HfZr2Ru4Ge2Si2 (Immm)

HfZr2Ru4Ge2Si2 was modelled from HfZr2Ni4Ge2Si2 (Immm) by replacing Ni by Ru.

r2SCAN: meta-GGA DFT, gave the structure
HSE06: hybrid DFT, relaxed for itself
PBEsol: plane-wave DFT, relaxed for itself

Computing times, on virtual CPUs of a shared AMD EPYC server
Method | k-points | One run
r2SCAN | 8×8×8 | 2.4 min on 1 CPU
PBEsol | 8×8×8 | 95 s on 1 CPU
r2SCAN (second run) | 8×8×8 | 97 s on 1 CPU
HSE06 | 8×8×8 | 53 s on 16 CPUs
HSEsol | 8×8×8 | 51 s on 16 CPUs
PBEsol+DMFT (w2dynamics) | 10×10×10 | not given
One run is the wall time to compute the 11-atom cell from scratch, at fixed geometry with those k-points, plus any analysis of its bands, orbitals and charges, which differs between methods. DMFT's k-points and times are for primitive cells, which can have fewer atoms, and one run covers its bands and all the iterations of its loop.

HSE06 tends to make a metal's bands too wide and its moments too large, so a GGA is often nearer to measurement. The density of states is a broadened average over interpolated bands, and can be 20% or more from the value at the Fermi level itself.

Property | Method and value
Formation energy (eV/atom) | r2SCAN gives −0.774, HSE06 gives −0.869, PBEsol gives −0.763
Volume per atom (Å³) | r2SCAN gives 15.93, HSE06 gives 15.76, PBEsol gives 15.69
Bulk modulus (GPa) | r2SCAN gives 199, PBEsol gives 202
Density of states within 0.4 eV of E_F (states/eV per atom) | r2SCAN gives 0.57, HSE06 gives 0.41, PBEsol gives 0.62
Shear modulus (GPa) | r2SCAN gives 88, PBEsol gives 85
Debye temperature from elasticity (K) | r2SCAN gives 410, PBEsol gives 403

It has no band gap in r2SCAN. It has none in HSE06 or HSEsol either. Dynamical mean-field theory (PBEsol+DMFT in w2dynamics; U = 4.7 eV and J = 0.62 eV on Ru d) describes the paramagnet at 600 K. Such results depend on U and J. The paramagnet is a Fermi liquid. It has a mass enhancement of 1.1 and no large unscreened d moment.

At 0 K, PBEsol finds no imaginary vibration at the zone centre, though the machine-learned potential PET-OMat-S finds it unstable, with imaginary vibration in a supercell of 44 atoms (down to 43i cm⁻¹).

The crystal is orthorhombic (Immm). Its primitive cell in extended XYZ format, in Å:
11
Lattice="-3.8494 0 0 0 6.8719 0 1.9247 -3.436 -6.6252" pbc="T T T"
Si -1.925 3.436 -3.738
Si 0 0 -2.887
Ru -1.925 5.509 -2.322
Ru 0 -2.073 -4.303
Ru -1.925 1.363 -2.322
Ru 0 2.073 -4.303
Ge -1.925 4.794 0
Ge -1.925 2.078 0
Zr 0 3.436 -1.673
Zr -1.925 0 -4.952
Hf 0 0 0